Relaxed structures from a DFT study of Sb on Al's site in Al2O3 (R-3c)

They can include metastable forms and reference structures, such as a clean host or a free molecule. Learned potentials proposed many of the starting structures, and made any amorphous part.

A periodic cell (Al31O48Sb, charge -2), relaxed in HSE06:
80
Lattice="-4.7595 -8.2436 0 -9.5189 0 0 -4.7595 -2.7479 -8.6638" pbc="T T T"
Al -9.523 -8.15 -8.472
Al -11.804 -4.173 -8.47
Al -7.218 -4.186 -8.47
Al -14.274 -8.251 -8.405
O -13.44 -9.58 -7.553
O -8.389 -9.249 -7.608
O -11.153 -8.387 -7.564
O -15.842 -8.305 -7.553
O -13.539 -6.864 -7.553
O -8.76 -6.714 -7.588
O -10.942 -5.552 -7.588
O -6.196 -5.481 -7.564
O -13.326 -4.605 -7.61
O -8.843 -4.242 -7.587
O -6.832 -2.654 -7.602
O -11.194 -2.639 -7.564
Sb -4.756 -2.755 -7.49
Al -11.904 -6.898 -6.716
Al -7.113 -6.875 -6.716
Al -9.527 -2.737 -6.715
Al -9.515 -5.503 -6.258
Al -16.665 -9.616 -6.193
Al -11.9 -9.638 -6.191
Al -14.262 -5.5 -6.194
O -14.991 -9.729 -5.374
O -12.637 -8.135 -5.374
O -7.862 -8.111 -5.379
O -15.196 -6.893 -5.374
O -10.433 -6.868 -5.411
O -12.599 -5.633 -5.381
O -7.874 -5.618 -5.412
O -10.239 -4.028 -5.413
O -8.086 -2.768 -5.378
O -10.381 -9.634 -5.236
O -5.507 -4.188 -5.239
O -12.657 -2.688 -5.232
Al -14.274 -8.251 -4.465
Al -9.53 -8.239 -4.547
Al -11.877 -4.124 -4.548
Al -7.139 -4.148 -4.548
Al -4.756 -2.756 -4.299
Al -11.905 -6.873 -4.07
Al -7.133 -6.888 -4.069
Al -9.507 -2.748 -4.069
O -10.97 -8.199 -3.197
O -6.219 -8.25 -3.216
O -13.54 -6.983 -3.217
O -8.791 -6.971 -3.242
O -11.148 -5.394 -3.244
O -6.452 -5.414 -3.199
O -8.605 -4.143 -3.244
O -3.817 -4.121 -3.249
O -11.122 -2.893 -3.197
O -6.407 -2.884 -3.248
O -8.784 -1.274 -3.217
O -4.042 -1.258 -3.247
Al -4.754 -5.49 -2.455
Al -7.124 -1.389 -2.453
Al -2.387 -1.388 -2.453
Al -9.514 -5.503 -2.394
Al -9.522 -8.262 -1.947
Al -11.9 -4.117 -1.948
Al -7.121 -4.131 -1.948
Al -14.277 -8.251 -1.603
O -12.477 -8.356 -1.118
O -7.888 -8.37 -1.132
O -10.221 -6.763 -1.076
O -5.567 -6.641 -1.123
O -12.808 -5.478 -1.136
O -8.072 -5.486 -1.076
O -10.251 -4.266 -1.076
O -5.479 -4.204 -1.085
O -7.846 -2.665 -1.137
O -3.139 -2.661 -1.084
O -10.503 -1.516 -1.121
O -5.648 -1.403 -1.083
Al -7.22 -6.869 -0.237
Al -11.845 -6.806 -0.239
Al -9.478 -2.835 -0.241
Al -4.755 -2.755 -0.236

A periodic cell (Al31O48Sb, charge -3, net moment 1 μB), relaxed in HSE06:
80
Lattice="-4.7595 -8.2436 0 -9.5189 0 0 -4.7595 -2.7479 -8.6638" pbc="T T T"
Al -7.298 -4.206 -8.506
Al -9.545 -8.256 -8.438
Al -14.281 -8.202 -8.421
Al -11.841 -4.207 -8.339
O -6.399 -5.585 -7.666
O -6.818 -2.708 -7.664
O -13.441 -9.572 -7.589
O -8.38 -9.279 -7.643
O -11.187 -8.425 -7.573
O -15.827 -8.304 -7.563
O -8.806 -6.766 -7.607
O -10.926 -5.68 -7.64
O -8.9 -4.271 -7.613
O -11.139 -2.593 -7.635
O -13.556 -6.738 -7.549
Sb -4.691 -3.236 -7.451
Al -7.172 -6.92 -6.764
Al -9.535 -2.734 -6.761
Al -11.921 -6.956 -6.682
O -12.628 -4.364 -6.72
Al -16.723 -9.62 -6.266
Al -9.54 -5.547 -6.291
Al -11.862 -9.715 -6.25
Al -14.247 -5.543 -6.179
O -15.024 -9.763 -5.421
O -12.653 -8.252 -5.408
O -7.897 -8.113 -5.406
O -15.234 -6.911 -5.409
O -10.453 -6.915 -5.415
O -7.912 -5.631 -5.413
O -10.275 -4.061 -5.442
O -8.109 -2.808 -5.411
O -10.379 -9.694 -5.266
O -12.697 -5.892 -5.206
O -5.533 -4.214 -5.201
O -12.726 -2.546 -5.161
Al -12.039 -4.174 -4.9
Al -14.3 -8.292 -4.586
Al -9.551 -8.282 -4.57
Al -7.184 -4.167 -4.545
Al -4.797 -2.756 -4.242
Al -7.177 -6.899 -4.109
Al -9.586 -2.798 -4.104
Al -11.92 -6.931 -3.996
O -6.264 -8.275 -3.285
O -8.829 -6.992 -3.263
O -8.632 -4.159 -3.252
O -3.858 -4.153 -3.306
O -11.02 -8.261 -3.189
O -13.617 -7.056 -3.212
O -6.482 -5.464 -3.18
O -11.162 -5.434 -3.247
O -11.15 -2.882 -3.206
O -6.461 -2.903 -3.219
O -8.831 -1.313 -3.24
O -4.118 -1.258 -3.227
Al -2.451 -1.406 -2.49
Al -9.554 -5.524 -2.407
Al -4.773 -5.507 -2.442
Al -7.185 -1.418 -2.376
Al -11.918 -4.139 -2.062
Al -14.32 -8.279 -1.924
Al -9.585 -8.276 -1.94
Al -7.17 -4.151 -1.93
O -7.966 -8.373 -1.154
O -12.61 -8.333 -1.151
O -12.834 -5.487 -1.188
O -10.589 -1.397 -1.184
O -10.258 -6.76 -1.105
O -8.091 -5.502 -1.07
O -5.517 -4.295 -1.108
O -10.262 -4.243 -1.103
O -7.899 -2.674 -1.068
O -3.201 -2.677 -1.15
O -5.724 -1.427 -1.067
O -5.533 -6.812 -1.049
Al -11.89 -6.822 -0.262
Al -4.799 -2.825 -0.267
Al -7.237 -6.922 -0.241
Al -9.617 -2.728 -0.248

A periodic cell (Al31O48Sb, charge -4), relaxed in HSE06:
80
Lattice="-4.7595 -8.2436 0 -9.5189 0 0 -4.7595 -2.7479 -8.6638" pbc="T T T"
Al -7.271 -4.195 -8.479
Al -9.554 -8.269 -8.435
Al -14.284 -8.229 -8.427
Al -11.789 -4.173 -8.366
O -10.905 -5.729 -7.708
O -6.442 -5.611 -7.667
O -6.757 -2.702 -7.657
O -11.074 -2.512 -7.699
O -13.421 -9.582 -7.588
O -8.395 -9.279 -7.637
O -11.19 -8.419 -7.572
O -15.832 -8.295 -7.569
O -13.567 -6.775 -7.57
O -8.811 -6.773 -7.612
O -8.898 -4.264 -7.611
Sb -14.049 -3.418 -7.415
Al -7.204 -6.948 -6.775
Al -9.53 -2.721 -6.756
Al -11.957 -6.926 -6.709
O -12.29 -4.258 -6.703
Al -11.841 -9.721 -6.266
Al -16.751 -9.642 -6.279
Al -9.553 -5.542 -6.311
Al -14.405 -5.516 -6.13
O -15.038 -9.761 -5.421
O -12.664 -8.241 -5.413
O -7.924 -8.121 -5.406
O -15.278 -6.935 -5.397
O -10.489 -6.893 -5.43
O -7.939 -5.638 -5.406
O -10.221 -4.054 -5.404
O -8.109 -2.788 -5.408
O -10.367 -9.704 -5.283
O -12.777 -5.856 -5.24
O -5.609 -4.245 -5.051
O -12.727 -2.537 -5.114
Al -12.021 -4.169 -4.933
Al -14.313 -8.297 -4.575
Al -9.579 -8.282 -4.572
Al -7.248 -4.163 -4.514
Al -4.817 -2.773 -4.236
Al -7.197 -6.909 -4.103
Al -9.596 -2.787 -4.099
Al -11.955 -6.915 -4.034
O -6.279 -8.283 -3.273
O -8.844 -6.989 -3.268
O -11.178 -5.433 -3.267
O -3.861 -4.144 -3.277
O -11.017 -8.25 -3.233
O -13.642 -7.045 -3.233
O -8.648 -4.156 -3.244
O -11.141 -2.872 -3.184
O -6.478 -2.885 -3.201
O -8.843 -1.306 -3.248
O -4.125 -1.25 -3.215
O -6.522 -5.497 -3.135
Al -2.453 -1.408 -2.465
Al -9.568 -5.522 -2.408
Al -4.787 -5.506 -2.447
Al -7.19 -1.403 -2.391
Al -11.924 -4.137 -2.069
Al -9.582 -8.266 -1.951
Al -14.308 -8.28 -1.89
Al -7.168 -4.157 -1.922
O -12.569 -8.279 -1.252
O -12.832 -5.485 -1.189
O -7.962 -8.367 -1.144
O -10.258 -6.75 -1.127
O -8.092 -5.512 -1.065
O -10.265 -4.253 -1.111
O -5.508 -4.305 -1.124
O -7.888 -2.686 -1.107
O -3.197 -2.667 -1.148
O -10.57 -1.401 -1.145
O -5.711 -1.417 -1.078
O -5.523 -6.81 -1.045
Al -11.903 -6.822 -0.272
Al -4.787 -2.837 -0.285
Al -7.216 -6.929 -0.229
Al -9.565 -2.773 -0.219

A periodic cell (Al31O48Sb, charge +2), relaxed in DD-RSH-CAM:
80
Lattice="-4.7595 -8.2436 0 -9.5189 0 0 -4.7595 -2.7479 -8.6638" pbc="T T T"
Al -9.548 -8.19 -8.47
Al -7.169 -4.178 -8.471
Al -11.832 -4.124 -8.471
Al -14.276 -8.245 -8.432
O -13.357 -9.623 -7.584
O -8.591 -9.565 -7.595
O -15.929 -8.351 -7.584
O -11.176 -8.377 -7.575
O -13.542 -6.758 -7.584
O -8.796 -6.752 -7.592
O -10.965 -5.494 -7.592
O -6.191 -5.494 -7.577
O -13.5 -4.263 -7.595
O -8.789 -4.243 -7.592
O -6.457 -2.661 -7.596
O -11.183 -2.617 -7.576
Al -11.874 -6.859 -6.744
Al -7.158 -6.858 -6.744
Al -9.517 -2.775 -6.745
Sb -4.761 -2.751 -6.726
Al -9.516 -5.497 -6.26
Al -16.547 -9.551 -6.247
Al -12.008 -9.56 -6.248
Al -14.272 -5.624 -6.247
O -14.969 -9.732 -5.406
O -10.286 -9.734 -5.404
O -12.643 -8.106 -5.406
O -7.87 -8.14 -5.421
O -15.215 -6.902 -5.405
O -10.444 -6.871 -5.422
O -12.627 -5.605 -5.42
O -7.862 -5.615 -5.422
O -10.244 -4.008 -5.422
O -5.464 -4.05 -5.407
O -12.8 -2.712 -5.407
O -8.054 -2.749 -5.42
Al -9.505 -8.201 -4.552
Al -11.865 -4.154 -4.553
Al -7.179 -4.135 -4.553
Al -14.276 -8.245 -4.538
Al -11.899 -6.875 -4.087
Al -7.132 -6.871 -4.086
Al -9.518 -2.745 -4.086
Al -4.757 -2.748 -3.925
O -10.967 -8.249 -3.258
O -8.783 -6.983 -3.251
O -11.171 -5.386 -3.252
O -6.408 -5.375 -3.259
O -8.594 -4.119 -3.252
O -11.175 -2.864 -3.258
O -6.209 -8.245 -3.243
O -13.549 -6.985 -3.242
O -3.827 -4.129 -3.244
O -6.417 -2.863 -3.244
O -8.79 -1.258 -3.242
O -4.027 -1.252 -3.244
Al -9.517 -5.497 -2.418
Al -4.76 -5.511 -2.417
Al -7.148 -1.366 -2.417
Al -2.363 -1.37 -2.417
Al -14.276 -8.245 -1.922
Al -9.51 -8.24 -1.922
Al -11.896 -4.131 -1.922
Al -7.145 -4.12 -1.922
O -12.623 -8.353 -1.069
O -7.859 -8.366 -1.084
O -10.232 -6.757 -1.09
O -5.492 -6.762 -1.069
O -12.828 -5.499 -1.083
O -8.069 -5.488 -1.09
O -10.249 -4.25 -1.09
O -5.489 -4.233 -1.093
O -7.863 -2.63 -1.084
O -3.108 -2.643 -1.093
O -10.435 -1.38 -1.069
O -5.675 -1.375 -1.093
Al -11.866 -6.859 -0.284
Al -7.163 -6.852 -0.284
Al -9.521 -2.783 -0.284
Al -4.757 -2.75 -0.242

A periodic cell (Al31O48Sb, charge +1, net moment 1 μB), relaxed in DD-RSH-CAM:
80
Lattice="-4.7595 -8.2436 0 -9.5189 0 0 -4.7595 -2.7479 -8.6638" pbc="T T T"
Al -9.535 -8.176 -8.462
Al -7.188 -4.172 -8.463
Al -11.828 -4.142 -8.462
Al -14.277 -8.244 -8.426
O -13.401 -9.601 -7.573
O -8.486 -9.409 -7.585
O -11.169 -8.38 -7.571
O -15.889 -8.322 -7.571
O -13.538 -6.807 -7.573
O -8.782 -6.731 -7.596
O -10.954 -5.516 -7.596
O -6.191 -5.485 -7.572
O -13.419 -4.433 -7.583
O -8.814 -4.242 -7.595
O -11.189 -2.622 -7.572
O -6.644 -2.647 -7.586
Sb -4.758 -2.747 -6.861
Al -11.877 -6.873 -6.742
Al -7.144 -6.853 -6.742
Al -9.527 -2.764 -6.742
Al -9.517 -5.498 -6.264
Al -11.999 -9.586 -6.244
Al -16.576 -9.549 -6.244
Al -14.255 -5.603 -6.244
O -14.986 -9.73 -5.395
O -10.291 -9.73 -5.397
O -12.636 -8.12 -5.396
O -7.856 -8.12 -5.401
O -15.207 -6.89 -5.395
O -10.438 -6.877 -5.421
O -12.616 -5.625 -5.401
O -7.861 -5.607 -5.421
O -5.464 -4.053 -5.4
O -10.251 -4.011 -5.423
O -8.077 -2.75 -5.4
O -12.795 -2.712 -5.398
Al -9.509 -8.221 -4.564
Al -11.878 -4.141 -4.564
Al -7.159 -4.13 -4.564
Al -14.275 -8.246 -4.541
Al -11.897 -6.871 -4.085
Al -7.137 -6.87 -4.085
Al -9.517 -2.749 -4.085
Al -4.758 -2.748 -4.032
O -8.793 -6.98 -3.253
O -11.164 -5.38 -3.254
O -8.592 -4.128 -3.255
O -3.824 -4.117 -3.258
O -6.409 -2.871 -3.256
O -4.038 -1.256 -3.257
O -10.977 -8.247 -3.245
O -6.207 -8.242 -3.235
O -13.549 -6.989 -3.234
O -6.405 -5.385 -3.245
O -11.168 -2.857 -3.244
O -8.794 -1.257 -3.234
Al -9.516 -5.496 -2.413
Al -4.744 -5.499 -2.419
Al -7.146 -1.385 -2.418
Al -2.381 -1.362 -2.419
Al -14.276 -8.246 -1.908
Al -9.525 -8.24 -1.935
Al -11.887 -4.119 -1.935
Al -7.138 -4.134 -1.935
O -7.881 -8.368 -1.111
O -10.244 -6.755 -1.091
O -12.819 -5.48 -1.11
O -8.066 -5.5 -1.089
O -10.24 -4.241 -1.09
O -5.482 -4.235 -1.095
O -7.85 -2.648 -1.112
O -3.11 -2.636 -1.096
O -5.68 -1.38 -1.095
O -12.634 -8.356 -1.04
O -5.483 -6.77 -1.042
O -10.434 -1.37 -1.041
Al -7.177 -6.871 -0.262
Al -11.874 -6.836 -0.262
Al -9.496 -2.786 -0.262
Al -4.757 -2.75 -0.244

A periodic cell (Al31O48Sb), relaxed in DD-RSH-CAM:
80
Lattice="-4.7595 -8.2436 0 -9.5189 0 0 -4.7595 -2.7479 -8.6638" pbc="T T T"
Al -9.518 -8.168 -8.454
Al -11.83 -4.16 -8.454
Al -7.202 -4.162 -8.454
Al -14.276 -8.245 -8.422
O -13.44 -9.582 -7.563
O -8.41 -9.29 -7.595
O -11.164 -8.382 -7.571
O -15.853 -8.297 -7.563
O -13.535 -6.852 -7.563
O -8.771 -6.71 -7.596
O -10.942 -5.536 -7.597
O -6.193 -5.481 -7.572
O -13.357 -4.56 -7.594
O -8.837 -4.242 -7.596
O -11.192 -2.625 -7.572
O -6.784 -2.64 -7.596
Sb -4.756 -2.748 -7.004
Al -11.885 -6.885 -6.742
Al -7.13 -6.853 -6.742
Al -9.534 -2.752 -6.742
Al -9.517 -5.497 -6.267
Al -11.988 -9.603 -6.242
Al -16.596 -9.548 -6.241
Al -14.245 -5.583 -6.241
O -14.995 -9.726 -5.386
O -10.308 -9.711 -5.374
O -12.635 -8.129 -5.386
O -7.85 -8.106 -5.386
O -15.198 -6.882 -5.385
O -10.435 -6.878 -5.419
O -12.607 -5.638 -5.386
O -7.862 -5.604 -5.42
O -5.472 -4.078 -5.373
O -10.253 -4.013 -5.42
O -8.092 -2.751 -5.386
O -12.768 -2.704 -5.371
Al -9.517 -8.234 -4.57
Al -11.885 -4.128 -4.57
Al -7.146 -4.131 -4.57
Al -14.276 -8.245 -4.539
Al -11.896 -6.87 -4.083
Al -7.138 -6.871 -4.084
Al -9.515 -2.75 -4.083
Al -4.757 -2.749 -4.105
O -8.8 -6.978 -3.256
O -11.158 -5.376 -3.256
O -8.591 -4.136 -3.256
O -3.82 -4.112 -3.263
O -6.405 -2.878 -3.263
O -4.046 -1.255 -3.263
O -10.987 -8.241 -3.229
O -6.209 -8.243 -3.228
O -13.548 -6.987 -3.227
O -6.407 -5.397 -3.229
O -11.156 -2.853 -3.228
O -8.793 -1.258 -3.228
Al -9.517 -5.497 -2.409
Al -4.734 -5.489 -2.419
Al -7.142 -1.399 -2.419
Al -2.395 -1.36 -2.419
Al -14.277 -8.245 -1.897
Al -9.538 -8.24 -1.944
Al -11.881 -4.108 -1.944
Al -7.131 -4.144 -1.944
O -7.899 -8.366 -1.135
O -10.251 -6.751 -1.093
O -12.808 -5.465 -1.135
O -8.065 -5.507 -1.093
O -10.234 -4.236 -1.093
O -5.475 -4.236 -1.093
O -7.843 -2.664 -1.137
O -3.111 -2.63 -1.093
O -5.685 -1.384 -1.092
O -12.637 -8.356 -1.029
O -5.483 -6.771 -1.03
O -10.433 -1.367 -1.031
Al -7.195 -6.882 -0.247
Al -11.877 -6.815 -0.246
Al -9.478 -2.795 -0.247
Al -4.757 -2.749 -0.241

A periodic cell (Al31O48Sb, charge -1, net moment 1 μB), relaxed in DD-RSH-CAM:
80
Lattice="-4.7595 -8.2436 0 -9.5189 0 0 -4.7595 -2.7479 -8.6638" pbc="T T T"
Al -9.511 -8.154 -8.463
Al -11.81 -4.171 -8.462
Al -7.21 -4.172 -8.463
Al -14.269 -8.247 -8.411
O -13.428 -9.579 -7.557
O -8.396 -9.275 -7.598
O -11.149 -8.387 -7.573
O -15.843 -8.305 -7.558
O -13.534 -6.853 -7.557
O -8.758 -6.709 -7.593
O -10.935 -5.546 -7.594
O -6.187 -5.475 -7.575
O -13.34 -4.575 -7.598
O -8.837 -4.241 -7.593
O -11.193 -2.633 -7.573
O -6.794 -2.647 -7.595
Sb -4.75 -2.75 -7.349
Al -11.891 -6.891 -6.729
Al -7.113 -6.866 -6.73
Al -9.524 -2.742 -6.729
Al -9.51 -5.5 -6.261
Al -16.635 -9.592 -6.199
Al -11.925 -9.624 -6.201
Al -14.251 -5.529 -6.202
O -14.983 -9.73 -5.384
O -12.629 -8.128 -5.384
O -7.851 -8.104 -5.38
O -15.194 -6.889 -5.384
O -10.429 -6.871 -5.416
O -12.594 -5.635 -5.381
O -7.863 -5.614 -5.416
O -10.237 -4.02 -5.417
O -8.086 -2.763 -5.38
O -10.357 -9.65 -5.281
O -5.494 -4.16 -5.281
O -12.678 -2.692 -5.276
Al -9.523 -8.241 -4.556
Al -11.875 -4.119 -4.556
Al -7.13 -4.143 -4.557
Al -14.269 -8.248 -4.535
Al -4.75 -2.752 -4.242
Al -11.892 -6.867 -4.08
Al -7.134 -6.878 -4.079
Al -9.504 -2.753 -4.079
O -3.808 -4.116 -3.252
O -6.402 -2.885 -3.252
O -4.04 -1.252 -3.251
O -6.203 -8.25 -3.229
O -10.984 -8.21 -3.198
O -13.544 -6.987 -3.228
O -8.792 -6.974 -3.248
O -11.147 -5.382 -3.248
O -6.426 -5.417 -3.198
O -8.59 -4.141 -3.248
O -11.119 -2.868 -3.195
O -8.782 -1.259 -3.228
Al -9.509 -5.5 -2.4
Al -4.738 -5.483 -2.435
Al -7.121 -1.398 -2.436
Al -2.391 -1.376 -2.434
Al -9.525 -8.251 -1.95
Al -14.27 -8.247 -1.868
Al -11.884 -4.111 -1.949
Al -7.121 -4.139 -1.949
O -12.584 -8.358 -1.065
O -7.888 -8.367 -1.133
O -10.229 -6.757 -1.083
O -5.5 -6.735 -1.067
O -12.803 -5.471 -1.135
O -8.064 -5.497 -1.082
O -10.236 -4.251 -1.083
O -5.471 -4.228 -1.087
O -7.839 -2.663 -1.136
O -3.114 -2.64 -1.086
O -10.446 -1.41 -1.066
O -5.667 -1.391 -1.086
Al -7.205 -6.874 -0.241
Al -11.851 -6.808 -0.242
Al -9.472 -2.817 -0.243
Al -4.75 -2.752 -0.239

A periodic cell (Al31O48Sb, charge -2), relaxed in DD-RSH-CAM:
80
Lattice="-4.7595 -8.2436 0 -9.5189 0 0 -4.7595 -2.7479 -8.6638" pbc="T T T"
Al -9.516 -8.147 -8.474
Al -11.804 -4.18 -8.473
Al -7.225 -4.181 -8.473
Al -14.274 -8.251 -8.399
O -13.441 -9.581 -7.556
O -8.386 -9.261 -7.625
O -11.152 -8.387 -7.565
O -15.842 -8.303 -7.557
O -13.538 -6.864 -7.556
O -8.762 -6.713 -7.587
O -10.94 -5.551 -7.587
O -6.197 -5.478 -7.564
O -13.337 -4.603 -7.627
O -8.843 -4.245 -7.586
O -11.195 -2.64 -7.564
O -6.824 -2.644 -7.62
Sb -4.755 -2.755 -7.509
Al -11.904 -6.898 -6.715
Al -7.112 -6.876 -6.715
Al -9.527 -2.736 -6.714
Al -9.515 -5.504 -6.258
Al -16.666 -9.619 -6.19
Al -11.897 -9.638 -6.188
Al -14.263 -5.498 -6.191
O -14.989 -9.733 -5.374
O -12.635 -8.131 -5.374
O -7.865 -8.111 -5.383
O -15.201 -6.892 -5.374
O -10.436 -6.867 -5.411
O -12.598 -5.631 -5.384
O -7.874 -5.621 -5.411
O -10.236 -4.026 -5.412
O -8.084 -2.771 -5.382
O -10.387 -9.628 -5.22
O -5.51 -4.196 -5.222
O -12.648 -2.687 -5.216
Al -14.274 -8.251 -4.465
Al -9.535 -8.237 -4.541
Al -7.138 -4.154 -4.541
Al -11.873 -4.121 -4.542
Al -4.756 -2.756 -4.303
Al -11.905 -6.87 -4.071
Al -7.136 -6.89 -4.071
Al -9.504 -2.749 -4.071
O -6.221 -8.252 -3.223
O -10.972 -8.198 -3.193
O -13.541 -6.98 -3.225
O -8.794 -6.971 -3.242
O -11.147 -5.391 -3.244
O -6.452 -5.416 -3.194
O -8.604 -4.145 -3.243
O -3.81 -4.127 -3.244
O -11.121 -2.892 -3.193
O -6.415 -2.888 -3.244
O -8.782 -1.275 -3.224
O -4.041 -1.248 -3.243
Al -4.752 -5.492 -2.453
Al -7.127 -1.39 -2.452
Al -2.387 -1.385 -2.451
Al -9.515 -5.503 -2.392
Al -9.524 -8.263 -1.947
Al -11.9 -4.115 -1.948
Al -7.12 -4.133 -1.949
Al -14.277 -8.252 -1.603
O -12.482 -8.364 -1.116
O -7.893 -8.369 -1.134
O -10.222 -6.76 -1.076
O -5.558 -6.642 -1.121
O -12.805 -5.474 -1.137
O -8.075 -5.488 -1.076
O -10.248 -4.266 -1.076
O -5.476 -4.206 -1.08
O -7.844 -2.67 -1.138
O -3.138 -2.656 -1.079
O -10.506 -1.508 -1.12
O -5.651 -1.405 -1.079
Al -7.224 -6.866 -0.24
Al -11.842 -6.806 -0.24
Al -9.479 -2.838 -0.242
Al -4.755 -2.755 -0.235

A periodic cell (Al31O48Sb, charge -3, net moment 1 μB), relaxed in DD-RSH-CAM:
80
Lattice="-4.7595 -8.2436 0 -9.5189 0 0 -4.7595 -2.7479 -8.6638" pbc="T T T"
Al -7.314 -4.209 -8.512
Al -9.54 -8.262 -8.437
Al -14.275 -8.203 -8.413
Al -11.809 -4.206 -8.332
O -8.359 -9.269 -7.656
O -6.423 -5.593 -7.686
O -6.827 -2.711 -7.674
O -13.438 -9.578 -7.592
O -11.182 -8.432 -7.565
O -15.815 -8.3 -7.563
O -8.815 -6.766 -7.605
O -10.919 -5.676 -7.633
O -8.905 -4.272 -7.612
O -11.135 -2.59 -7.632
O -13.557 -6.736 -7.538
Sb -4.697 -3.255 -7.459
Al -7.174 -6.922 -6.778
Al -9.536 -2.728 -6.758
Al -11.916 -6.963 -6.679
O -12.629 -4.356 -6.746
Al -16.727 -9.619 -6.268
Al -9.536 -5.548 -6.291
Al -11.858 -9.715 -6.243
Al -14.242 -5.556 -6.162
O -15.02 -9.768 -5.417
O -12.655 -8.247 -5.41
O -7.894 -8.11 -5.411
O -15.231 -6.909 -5.405
O -10.452 -6.919 -5.416
O -7.91 -5.632 -5.412
O -10.278 -4.06 -5.443
O -8.11 -2.81 -5.412
O -10.382 -9.692 -5.25
O -12.682 -5.884 -5.213
O -5.533 -4.213 -5.192
O -12.728 -2.551 -5.168
Al -12.043 -4.168 -4.941
Al -14.301 -8.297 -4.585
Al -9.551 -8.28 -4.564
Al -7.186 -4.17 -4.535
Al -4.793 -2.752 -4.239
Al -7.177 -6.898 -4.112
Al -9.589 -2.798 -4.097
Al -11.918 -6.922 -3.992
O -6.266 -8.271 -3.287
O -8.827 -6.992 -3.262
O -3.856 -4.156 -3.31
O -11.019 -8.256 -3.183
O -13.616 -7.054 -3.217
O -6.483 -5.459 -3.179
O -11.157 -5.441 -3.236
O -8.634 -4.162 -3.249
O -11.15 -2.877 -3.202
O -6.468 -2.905 -3.209
O -8.832 -1.307 -3.242
O -4.112 -1.249 -3.228
Al -2.447 -1.403 -2.483
Al -9.555 -5.527 -2.402
Al -4.772 -5.504 -2.441
Al -7.19 -1.415 -2.369
Al -11.92 -4.14 -2.078
Al -14.322 -8.273 -1.931
Al -9.584 -8.276 -1.942
Al -7.174 -4.147 -1.924
O -7.971 -8.37 -1.153
O -12.837 -5.483 -1.199
O -3.211 -2.673 -1.155
O -10.595 -1.392 -1.188
O -12.615 -8.337 -1.15
O -10.256 -6.761 -1.102
O -5.53 -6.809 -1.051
O -8.092 -5.503 -1.064
O -10.262 -4.252 -1.104
O -5.519 -4.298 -1.104
O -7.902 -2.665 -1.056
O -5.727 -1.429 -1.061
Al -11.889 -6.818 -0.268
Al -4.797 -2.833 -0.265
Al -9.641 -2.743 -0.256
Al -7.234 -6.921 -0.239

A periodic cell (Al31O48Sb, charge -4), relaxed in DD-RSH-CAM:
80
Lattice="-4.7595 -8.2436 0 -9.5189 0 0 -4.7595 -2.7479 -8.6638" pbc="T T T"
Al -7.279 -4.198 -8.479
Al -9.545 -8.281 -8.432
Al -14.281 -8.231 -8.427
Al -11.755 -4.167 -8.384
O -10.901 -5.731 -7.701
O -6.443 -5.603 -7.656
O -6.771 -2.707 -7.658
O -11.055 -2.493 -7.714
O -13.416 -9.578 -7.588
O -8.375 -9.283 -7.646
O -11.181 -8.433 -7.568
O -15.827 -8.283 -7.568
O -13.557 -6.786 -7.589
O -8.814 -6.776 -7.611
O -8.904 -4.27 -7.604
Sb -14.038 -3.455 -7.412
Al -7.206 -6.944 -6.779
Al -9.526 -2.712 -6.761
Al -11.958 -6.941 -6.724
O -12.249 -4.202 -6.74
Al -11.837 -9.728 -6.264
Al -16.752 -9.635 -6.276
Al -9.55 -5.543 -6.307
Al -14.435 -5.512 -6.095
O -15.038 -9.762 -5.421
O -12.666 -8.228 -5.415
O -7.925 -8.118 -5.407
O -15.284 -6.934 -5.385
O -10.494 -6.894 -5.432
O -7.941 -5.641 -5.399
O -10.222 -4.049 -5.405
O -8.117 -2.785 -5.405
O -10.373 -9.703 -5.267
O -12.768 -5.83 -5.269
O -12.735 -2.54 -5.113
Al -12.016 -4.157 -4.99
O -5.632 -4.239 -5.034
Al -14.314 -8.297 -4.57
Al -9.582 -8.281 -4.566
Al -7.265 -4.16 -4.504
Al -4.822 -2.776 -4.225
Al -7.2 -6.911 -4.096
Al -9.606 -2.787 -4.096
Al -11.957 -6.903 -4.048
O -6.277 -8.284 -3.269
O -8.848 -6.991 -3.269
O -11.18 -5.436 -3.262
O -3.876 -4.147 -3.268
O -8.846 -1.3 -3.251
O -11.019 -8.243 -3.232
O -13.639 -7.041 -3.239
O -8.653 -4.158 -3.245
O -11.144 -2.866 -3.177
O -6.486 -2.886 -3.193
O -4.123 -1.243 -3.212
O -6.523 -5.497 -3.127
Al -2.451 -1.406 -2.456
Al -9.573 -5.524 -2.406
Al -4.789 -5.508 -2.438
Al -7.193 -1.404 -2.396
Al -11.93 -4.14 -2.085
Al -9.58 -8.266 -1.954
Al -14.309 -8.282 -1.888
Al -7.167 -4.161 -1.919
O -12.57 -8.295 -1.241
O -12.832 -5.488 -1.192
O -7.966 -8.371 -1.142
O -10.253 -6.746 -1.131
O -8.092 -5.518 -1.066
O -10.264 -4.258 -1.113
O -5.508 -4.313 -1.114
O -7.885 -2.688 -1.112
O -3.198 -2.668 -1.142
O -10.576 -1.4 -1.143
O -5.707 -1.422 -1.078
O -5.517 -6.815 -1.041
Al -11.893 -6.82 -0.276
Al -4.783 -2.848 -0.279
Al -7.217 -6.935 -0.226
Al -9.557 -2.791 -0.225
